BaAuBiSe3 (P21/m)

The starting structure is a calculated one from the Alexandria database (agm005033817).

How was it computed?
The geometry is from PBEsol (VASP, 520 eV cutoff) under symmetry constraints. Single-point runs followed with the hybrid HSE06 (VASP) and r2SCAN (VASP). Values from the machine-learned potential PET-OMAD-S follow a separate relaxation.

Computing times, on virtual CPUs of a shared AMD EPYC server
Method | k-points | One run
PBEsol (VASP) | 3×6×3 | 5.3 min on 2 CPUs
r2SCAN (VASP) | 3×6×3 | 7.8 min on 4 CPUs
SCAN+rVV10 (VASP) | 3×6×3 | 5.9 min on 6 CPUs
HSE06 (VASP) | 2×4×2 | 14 min on 16 CPUs
PET-OMAD-S | n/a | under 1 s on 1 CPU
One run is the wall time to compute the 12-atom cell from scratch, at fixed geometry with those k-points, plus any analysis of its bands, orbitals and charges, which differs between methods. Semilocal runs correct the energies, forces and stresses of HSE06 (VASP) for a coarse k-mesh, and a single run's time leaves them out.

Spin-orbit coupling is left out of the properties listed below, though the crystal holds Bi. The HSE06 k-mesh is coarse, which can put its gap about 0.05 eV off. A review of the runs doubts the band gap, as the cell's symmetry or starting geometry may have kept it from a lower structure.

Where are the atoms?
The crystal is monoclinic (P21/m). Its primitive cell in fractional coordinates:
a, b, c = 8.649, 4.246, 9.359 Å; α, β, γ = 90°, 103.34°, 90°
Se 0.1015 0.75 0.8778
Se 0.8985 0.25 0.1222
Se 0.5613 0.75 0.8378
Se 0.4387 0.25 0.1622
Se 0.7508 0.75 0.4778
Se 0.2492 0.25 0.5222
Ba 0.1862 0.75 0.2523
Ba 0.8138 0.25 0.7477
Au 0.0838 0.75 0.5877
Au 0.9162 0.25 0.4123
Bi 0.6719 0.75 0.1544
Bi 0.3281 0.25 0.8456

Bi has 6 Se at 2.90 to 2.95 Å.

What does the calculation predict?
Property | PBEsol | HSE06 | PET-OMAD-S | r2SCAN
Band gap (eV) | 0.59 | 1.35 | n/a | 0.94
Formation energy (eV/atom) | −0.827 | n/a | −0.820 | n/a
Volume per atom (Å³) | 27.87 | n/a | 28.58 | n/a
Bulk modulus (GPa) | 41 | n/a | 34 | n/a
Harmonic-mean electron mass (m_e) | 0.263 | 0.287 | n/a | n/a
Harmonic-mean hole mass (m_e) | 1.19 | 1.21 | n/a | 1.26

In PBEsol the gap is indirect; the valence edge is mainly Se p and Au d.

What is known of its stability?
At 0 K, PBEsol finds it unstable, with imaginary vibration at the zone centre (down to 35i cm⁻¹).